Relaxed structures: K4ZnP2

Films of K4ZnP2 with (11-20) faces were cut to different thicknesses. Each has the bulk's composition, and bare surfaces. Indices refer to the conventional cell of the ordered crystal (R-3m). The in-plane lattice was held at the bulk's, and all atoms relaxed.

The (11-20) surface of K4ZnP2 (R-3m), 5.6 Å film, relaxed in PBEsol:
14
Lattice="9.2192 -0.0001 0 -3.3741 9.0519 0 0 0 15.7886" pbc="T T F"
K 4.965 2.847 6.18
K 0.88 6.205 6.18
K 0.323 1.787 6.522
K 5.522 7.264 6.522
P 6.759 0.394 7.224
P -0.914 8.658 7.224
Zn 4.61 0 7.369
Zn 2.923 4.526 8.419
P 0.773 4.132 8.564
P 5.072 4.92 8.564
K 7.209 2.738 9.267
K -1.364 6.313 9.267
K 2.567 1.679 9.609
K 3.278 7.373 9.609

The (11-20) surface of K4ZnP2 (R-3m), 8.4 Å film, relaxed in PBEsol:
21
Lattice="9.2192 -0.0001 0 -3.3741 9.0519 0 0 0 18.5772" pbc="T T F"
Zn 4.61 0 6.466
K 0.438 1.719 6.545
K 4.966 3.266 6.516
K 0.879 5.786 6.516
K 5.407 7.333 6.545
P 6.696 0.688 6.65
P -0.851 8.364 6.65
K 2.971 1.125 9.289
K 7.172 2.537 9.289
P 0.829 3.876 9.289
Zn 2.923 4.526 9.289
P 5.016 5.176 9.289
K -1.327 6.515 9.289
K 2.874 7.927 9.289
P 6.696 0.688 11.927
P -0.851 8.364 11.927
K 0.438 1.719 12.032
K 5.407 7.333 12.032
Zn 4.61 0 12.111
K 4.966 3.266 12.061
K 0.879 5.786 12.061

The (11-20) surface of K4ZnP2 (R-3m), 11.2 Å film, relaxed in PBEsol:
28
Lattice="9.2192 -0.0001 0 -3.3741 9.0519 0 0 0 21.3658" pbc="T T F"
K 4.979 3.24 6.432
K 0.866 5.812 6.432
K 0.436 1.723 6.566
K 5.409 7.329 6.566
Zn 4.61 0 6.659
P 6.698 0.682 6.8
P -0.853 8.369 6.8
Zn 2.923 4.526 9.032
P 0.84 3.842 9.082
P 5.005 5.21 9.082
K 2.878 1.107 9.413
K 7.12 2.604 9.373
K -1.275 6.448 9.373
K 2.967 7.945 9.413
K 0.412 1.922 11.993
K 4.654 3.419 11.953
K 1.191 5.633 11.953
K 5.433 7.13 11.993
Zn 4.61 0 12.334
P 6.692 0.684 12.284
P -0.847 8.368 12.284
P 0.834 3.843 14.566
P 5.011 5.208 14.566
Zn 2.923 4.526 14.707
K 7.096 2.803 14.8
K -1.251 6.248 14.8
K 2.553 1.286 14.934
K 3.292 7.766 14.934

The (11-20) surface of K4ZnP2 (R-3m), 13.9 Å film, relaxed in PBEsol:
35
Lattice="9.2192 -0.0001 0 -3.3741 9.0519 0 0 0 24.1545" pbc="T T F"
K 0.431 1.721 6.549
K 4.969 3.26 6.471
K 0.876 5.791 6.471
K 5.414 7.331 6.549
Zn 4.61 0 6.557
P 6.695 0.693 6.716
P -0.85 8.359 6.716
Zn 2.923 4.526 9.147
P 0.843 3.829 9.174
P 5.002 5.223 9.174
K 2.89 1.114 9.329
K 7.123 2.583 9.339
K -1.278 6.468 9.339
K 2.955 7.938 9.329
Zn 4.61 0 12.077
P 6.672 0.749 12.077
K 0.462 1.868 12.077
K 4.766 3.503 12.077
K 1.079 5.549 12.077
K 5.384 7.184 12.077
P -0.827 8.303 12.077
K 2.89 1.114 14.826
K 7.123 2.583 14.815
K -1.278 6.468 14.815
K 2.955 7.938 14.826
P 0.843 3.829 14.981
Zn 2.923 4.526 15.008
P 5.002 5.223 14.981
P 6.695 0.693 17.438
P -0.85 8.359 17.438
Zn 4.61 0 17.598
K 0.431 1.721 17.606
K 5.414 7.331 17.606
K 4.969 3.26 17.684
K 0.876 5.791 17.684
